Relaxed structures: Sc3InN4

Films of Sc3InN4 with (100) faces were cut to different thicknesses. Each has the bulk's composition, and bare surfaces. The in-plane lattice was held at the bulk's, and all atoms relaxed.

The (100) surface of Sc3InN4 (I4/mmm), 4.5 Å film, relaxed in r2SCAN (VASP):
16
Lattice="9.1236 0 0 0 4.547 0 0 0 15.258" pbc="T T F"
N 0 0 6.379
Sc 2.254 0 6.541
N 4.562 0 6.546
Sc 6.87 0 6.541
Sc 0 2.274 6.542
N 2.223 2.274 6.597
In 4.562 2.274 6.564
N 6.901 2.274 6.597
In 0 0 8.694
N 2.339 0 8.661
Sc 4.562 0 8.716
N 6.785 0 8.661
N 0 2.274 8.712
Sc 2.308 2.274 8.717
Sc 6.816 2.274 8.717
N 4.562 2.274 8.879

The (100) surface of Sc3InN4 (I4/mmm), 4.5 Å film, relaxed in PBEsol (Quantum ESPRESSO):
16
Lattice="9.0553 0 0 0 4.5082 0 0 0 15.258" pbc="T T F"
N 0 0 6.378
Sc 2.236 0 6.55
N 4.528 0 6.552
Sc 6.82 0 6.55
Sc 0 2.254 6.555
N 2.194 2.254 6.612
In 4.528 2.254 6.581
N 6.862 2.254 6.612
N 2.334 0 8.646
N 6.721 0 8.646
In 0 0 8.677
Sc 4.528 0 8.703
N 0 2.254 8.706
Sc 2.292 2.254 8.708
Sc 6.763 2.254 8.708
N 4.528 2.254 8.88

The (100) surface of Sc3InN4 (I4/mmm), 6.8 Å film, relaxed in r2SCAN (VASP):
24
Lattice="9.1236 0 0 0 4.547 0 0 0 17.516" pbc="T T F"
N 0 0 6.462
Sc 2.26 0 6.549
N 4.562 0 6.488
Sc 6.864 0 6.549
In 4.562 2.274 6.462
Sc 0 2.274 6.581
N 2.207 2.274 6.554
N 6.917 2.274 6.554
In 0 0 8.758
N 2.367 0 8.758
Sc 4.562 0 8.758
N 6.757 0 8.758
N 0 2.274 8.758
Sc 2.337 2.274 8.758
N 4.562 2.274 8.758
Sc 6.787 2.274 8.758
Sc 0 2.274 10.935
Sc 2.26 0 10.967
N 4.562 0 11.028
Sc 6.864 0 10.967
N 2.207 2.274 10.962
N 6.917 2.274 10.962
N 0 0 11.054
In 4.562 2.274 11.054

The (100) surface of Sc3InN4 (I4/mmm), 6.8 Å film, relaxed in PBEsol (Quantum ESPRESSO):
24
Lattice="9.0553 0 0 0 4.5082 0 0 0 17.516" pbc="T T F"
N 0 0 6.467
N 4.528 0 6.505
In 4.528 2.254 6.48
Sc 2.237 0 6.573
Sc 6.818 0 6.573
Sc 0 2.254 6.603
N 2.178 2.254 6.58
N 6.877 2.254 6.58
In 0 0 8.758
N 2.357 0 8.758
Sc 4.528 0 8.758
N 6.698 0 8.758
N 0 2.254 8.758
Sc 2.319 2.254 8.758
N 4.528 2.254 8.758
Sc 6.736 2.254 8.758
Sc 2.237 0 10.943
Sc 6.818 0 10.943
Sc 0 2.254 10.913
N 2.178 2.254 10.936
N 6.877 2.254 10.936
N 0 0 11.049
N 4.528 0 11.011
In 4.528 2.254 11.036

The (100) surface of Sc3InN4 (I4/mmm), 9.0 Å film, relaxed in r2SCAN (VASP):
32
Lattice="9.1236 0 0 0 4.547 0 0 0 19.774" pbc="T T F"
N 0 0 6.416
Sc 2.273 0 6.543
N 4.562 0 6.482
Sc 6.85 0 6.543
In 4.562 2.274 6.476
Sc 0 2.274 6.551
N 2.215 2.274 6.568
N 6.908 2.274 6.568
In 0 0 8.704
N 2.367 0 8.724
N 6.757 0 8.724
N 0 2.274 8.733
Sc 2.313 2.274 8.748
Sc 6.81 2.274 8.748
Sc 4.562 0 8.767
N 4.562 2.274 8.79
N 0 0 10.984
Sc 2.248 0 11.026
N 4.562 0 11.041
Sc 6.875 0 11.026
Sc 0 2.274 11.007
N 2.195 2.274 11.05
N 6.928 2.274 11.05
In 4.562 2.274 11.07
N 2.346 0 13.206
Sc 4.562 0 13.223
N 6.777 0 13.206
Sc 2.288 2.274 13.231
Sc 6.835 2.274 13.231
In 0 0 13.298
N 0 2.274 13.292
N 4.562 2.274 13.358

The (100) surface of Sc3InN4 (I4/mmm), 9.0 Å film, relaxed in PBEsol (Quantum ESPRESSO):
32
Lattice="9.0553 0 0 0 4.5082 0 0 0 19.774" pbc="T T F"
N 0 0 6.427
N 4.528 0 6.505
In 4.528 2.254 6.507
Sc 2.255 0 6.574
Sc 6.8 0 6.574
Sc 0 2.254 6.585
N 2.186 2.254 6.606
N 6.869 2.254 6.606
In 0 0 8.704
N 2.36 0 8.731
N 6.696 0 8.731
N 0 2.254 8.744
Sc 4.528 0 8.781
Sc 2.299 2.254 8.76
N 4.528 2.254 8.802
Sc 6.757 2.254 8.76
N 0 0 10.972
Sc 2.229 0 11.014
N 4.528 0 11.03
Sc 6.826 0 11.014
Sc 0 2.254 10.993
N 2.168 2.254 11.043
N 6.887 2.254 11.043
In 4.528 2.254 11.07
N 2.341 0 13.168
Sc 4.528 0 13.189
N 6.714 0 13.168
Sc 2.272 2.254 13.2
Sc 6.783 2.254 13.2
In 0 0 13.267
N 0 2.254 13.269
N 4.528 2.254 13.347

The (100) surface of Sc3InN4 (I4/mmm), 11.3 Å film, relaxed in r2SCAN (VASP):
40
Lattice="9.1236 0 0 0 4.547 0 0 0 22.032" pbc="T T F"
N 0 0 6.417
Sc 2.268 0 6.533
N 4.562 0 6.472
Sc 6.856 0 6.533
Sc 0 2.274 6.545
In 4.562 2.274 6.46
N 2.212 2.274 6.552
N 6.912 2.274 6.552
In 0 0 8.71
N 2.36 0 8.73
Sc 4.562 0 8.746
N 6.764 0 8.73
N 0 2.274 8.728
Sc 2.305 2.274 8.744
Sc 6.819 2.274 8.744
N 4.562 2.274 8.757
N 0 0 11.016
Sc 2.268 0 11.016
N 4.562 0 11.016
Sc 6.855 0 11.016
Sc 0 2.274 11.016
N 2.195 2.274 11.016
In 4.562 2.274 11.016
N 6.928 2.274 11.016
In 0 0 13.322
N 2.36 0 13.302
Sc 4.562 0 13.286
N 6.764 0 13.302
N 0 2.274 13.304
Sc 2.305 2.274 13.288
N 4.562 2.274 13.275
Sc 6.819 2.274 13.288
Sc 2.268 0 15.499
Sc 6.856 0 15.499
Sc 0 2.274 15.486
N 2.212 2.274 15.48
N 6.912 2.274 15.48
N 0 0 15.615
N 4.562 0 15.56
In 4.562 2.274 15.572

The (100) surface of Sc3InN4 (I4/mmm), 11.3 Å film, relaxed in PBEsol (Quantum ESPRESSO):
40
Lattice="9.0553 0 0 0 4.5082 0 0 0 22.032" pbc="T T F"
N 0 0 6.443
N 4.528 0 6.504
In 4.528 2.254 6.496
Sc 2.248 0 6.576
Sc 6.808 0 6.576
Sc 0 2.254 6.592
N 2.183 2.254 6.602
N 6.872 2.254 6.602
In 0 0 8.725
N 2.353 0 8.75
N 6.702 0 8.75
N 0 2.254 8.75
Sc 4.528 0 8.768
Sc 2.289 2.254 8.766
N 4.528 2.254 8.774
Sc 6.767 2.254 8.766
N 0 0 11.016
Sc 2.247 0 11.016
N 4.528 0 11.016
Sc 6.808 0 11.016
Sc 0 2.254 11.016
N 2.169 2.254 11.016
In 4.528 2.254 11.016
N 6.887 2.254 11.016
In 0 0 13.306
N 2.353 0 13.282
Sc 4.528 0 13.264
N 6.702 0 13.282
N 0 2.254 13.282
Sc 2.289 2.254 13.266
N 4.528 2.254 13.258
Sc 6.767 2.254 13.266
Sc 0 2.254 15.44
N 2.183 2.254 15.43
N 6.872 2.254 15.43
Sc 2.248 0 15.456
N 4.528 0 15.528
Sc 6.808 0 15.456
In 4.528 2.254 15.536
N 0 0 15.589
